Crystal record: Rh2Co4AlGa5 (I4/mmm)

This crystal was modelled from IrCo2Al3 (P4/mmm) by replacing 83.3% of the Al by Ga in an ordered pattern, then replacing Ir by Rh.

Method
Structure relaxed by r2SCAN in our DFT code. Also run on that structure: PBEsol+SOC (VASP). Relaxed separately: the hybrid HSE06 (our DFT code) and PBEsol (our DFT code).

Computing times, on virtual CPUs of a shared AMD EPYC server
Method | k-points | One run
r2SCAN (our DFT code) | 8×8×8 | 80 s on 2 CPUs
PBEsol (our DFT code) | 8×8×8 | 96 s on 1 CPU
PBEsol+SOC (VASP) | 8×8×8 | not given
r2SCAN+rVV10 (our DFT code) | 8×8×8 | 73 s on 2 CPUs
HSE06 (our DFT code) | 8×8×8 | 2.2 min on 16 CPUs
PBEsol+DMFT (w2dynamics) | 8×8×8 | not given
One run is the wall time to compute the 12-atom cell from scratch, at fixed geometry with those k-points, plus any analysis of its bands, orbitals and charges, which differs between methods. DMFT's k-points and times are for primitive cells, which can have fewer atoms, and one run covers its bands and all the iterations of its loop.

r2SCAN tends to overstate a metal's moments. HSE06 tends to make a metal's bands too wide and its moments too large, so a GGA is often nearer to measurement. The density of states is a broadened average over interpolated bands, and can be 20% or more from the value at the Fermi level itself. The spins were started parallel, and another order may lie lower.

Structure
data_Rh2Co4AlGa5
_symmetry_space_group_name_H-M 'I4/mmm'
_symmetry_Int_Tables_number 139
_cell_length_a 4.111
_cell_length_b 4.111
_cell_length_c 17.398
_cell_angle_alpha 90
_cell_angle_beta 90
_cell_angle_gamma 90
loop_
_atom_site_label
_atom_site_fract_x
_atom_site_fract_y
_atom_site_fract_z
Ga1 0 0 0.5
Al1 0 0 0
Ga2 0 0 0.3405
Ga3 0 0 0.1588
Co1 0 0.5 0.0808
Rh1 0 0.5 0.25

Stability
At 0 K, r2SCAN finds no imaginary vibration at the zone centre.

Properties
Property | Method and value
Formation energy (eV/atom) | r2SCAN gives −0.427, PBEsol gives −0.497
Spin moment per atom (μB) | r2SCAN gives 0.17, HSE06 gives 0.35, PBEsol gives 0.07, PBEsol+SOC gives 0.07
Volume per atom (Å³) | r2SCAN gives 12.25, PBEsol gives 12.09
Bulk modulus (GPa) | PBEsol gives 203
Density of states within 0.4 eV of E_F (states/eV per atom) | r2SCAN gives 0.36, HSE06 gives 0.29, PBEsol gives 0.46, PBEsol+SOC gives 0.48
Shear modulus (GPa) | PBEsol gives 87
Debye temperature from elasticity (K) | PBEsol gives 443

It has no band gap in r2SCAN. It has none in HSE06 either. The machine-learned potential SevenNet-l3i5 disagrees on the shear modulus, giving 44 GPa. Dynamical mean-field theory (PBEsol+DMFT in w2dynamics; U = 7.3 eV and J = 0.88 eV on Co d; U = 4.5 eV and J = 0.67 eV on Rh d) describes the paramagnet at 600 K. Such results depend on U and J. The paramagnet is a Fermi liquid. It has a mass enhancement of 1.5 and no large unscreened d moment.